Computed properties of Sc3In2Ga2N7 (R3m)

The starting structure is that of ScN (Fm-3m), with 2/7 of the Sc replaced by In and 2/7 of the Sc replaced by Ga in one ordered arrangement.

We optimised the atoms and lattice with plane-wave HSE06 in VASP, keeping the symmetry. For comparison we relaxed it with r2SCAN (VASP) and the machine-learned potential MACE-MPA-0.

Computing times, on virtual CPUs of a shared Intel Xeon server
Method | k-points | One run
HSE06 (VASP) | 4×4×4 | 56 min on 16 CPUs
r2SCAN (VASP) | 9×9×9 | 3.4 min on 8 CPUs
G0W0@r2SCAN (VASP) | 4×4×4 | 28 min on 16 CPUs
MACE-MPA-0 | n/a | under 1 s on 1 CPU
One run is the wall time to compute the 14-atom cell from scratch, at fixed geometry with those k-points, plus any analysis of its bands, orbitals and charges, which differs between methods. Semilocal runs correct the energies, forces and stresses of HSE06 (VASP) for a coarse k-mesh, and a single run's time leaves them out.

The HSE06 k-mesh is coarse, which can put its gap about 0.1 eV off.

The crystal is trigonal (R3m). Its primitive cell in extended XYZ format, in Å:
14
Lattice="-3.1753 0 0 1.5877 -2.7499 0 1.5877 0.9166 17.8255" pbc="T T T"
N 1.588 -0.917 16.582
N 0 -1.833 14.037
N 0 0 11.692
N 1.588 -0.917 8.926
N 0 -1.833 6.401
N 0 0 3.649
N -1.588 -0.917 1.114
Sc 0 0 15.308
Sc 0 0 7.66
Sc 0 -1.833 2.383
Ga 0 -1.833 17.758
Ga 1.588 -0.917 12.86
In 0 -1.833 10.298
In -1.588 -0.917 5.022

Band gap (eV): HSE06 gives 2.86, r2SCAN gives 2.08
Formation energy (eV/atom): HSE06 gives −0.830, r2SCAN gives −0.946, MACE-MPA-0 gives −0.744
Volume per atom (Å³): HSE06 gives 11.12, r2SCAN gives 11.23, MACE-MPA-0 gives 11.37
Bulk modulus (GPa): MACE-MPA-0 gives 181
Harmonic-mean electron mass (m_e): r2SCAN gives 0.528
Harmonic-mean hole mass (m_e): r2SCAN gives 0.57

In HSE06 the gap is indirect; the conduction edge is mainly Sc d. HLE16 in the program VASP disagrees on the harmonic-mean hole mass, giving 0.79 m_e.

At 0 K, MACE-MPA-0 finds no imaginary vibration in a supercell of 56 atoms.